B3Al4As6Bi (Imm2)

This crystal was derived from Ga3Al4As6Sb (Imm2; itself made from AlAs by substitution) by replacing Ga by B, then replacing Sb by Bi.

Method
The geometry is from r2SCAN (VASP, 520 eV cutoff) under symmetry constraints. Values from PBEsol (VASP) and the machine-learned potential PET-OMAD-S follow a separate relaxation.

Computing times, on virtual CPUs of a shared Intel Xeon server
Method | k-points | One run
r2SCAN (VASP) | 8×8×8 | 3.4 min on 12 CPUs
PBEsol (VASP) | 8×8×8 | 4.2 min on 4 CPUs
HLE17 (VASP) | 8×8×8 | 3.8 min on 8 CPUs
HSE06 (VASP) | 8×8×8 | 2.7 h on 16 CPUs
PET-OMAD-S | n/a | under 1 s on 1 CPU
One run is the wall time to compute the 14-atom cell from scratch, at fixed geometry with those k-points, plus any analysis of its bands, orbitals and charges, which differs between methods. HSE06 (VASP) takes its exact exchange from every second k-point along each axis.

The density of states is a broadened average over interpolated bands, and can be 20% or more from the value at the Fermi level itself.

Structure
Orthorhombic, Imm2 (No. 44), with a = 3.734 Å, b = 3.805 Å, c = 38.921 Å
Al 2a (0, 0, 0.5708), 2a (0, 0, 0.1476), 2a (0, 0, 0.8582), 2a (0, 0, 0.4348)
B 2a (0, 0, 0.0027), 2a (0, 0, 0.7153), 2a (0, 0, 0.2726)
As 2b (0, 1/2, 0.0315), 2b (1/2, 0, 0.1088), 2b (0, 1/2, 0.1862), 2b (1/2, 0, 0.2440), 2b (1/2, 0, 0.3955), 2b (0, 1/2, 0.4732)
Bi 2b (0, 1/2, 0.3087)

Properties
Method | Formation energy (eV/atom) | Volume per atom (Å³) | Bulk modulus (GPa) | Density of states within 0.4 eV of E_F (states/eV per atom)
r2SCAN | −0.082 | 19.75 | n/a | 0.11
PBEsol | 0.036 | 19.62 | n/a | 0.14
PET-OMAD-S | 0.024 | 19.62 | 81 | n/a

It has no band gap in r2SCAN. It has none in HSE06 either.

Stability
At 0 K, PET-OMAD-S finds no imaginary vibration in a supercell of 56 atoms.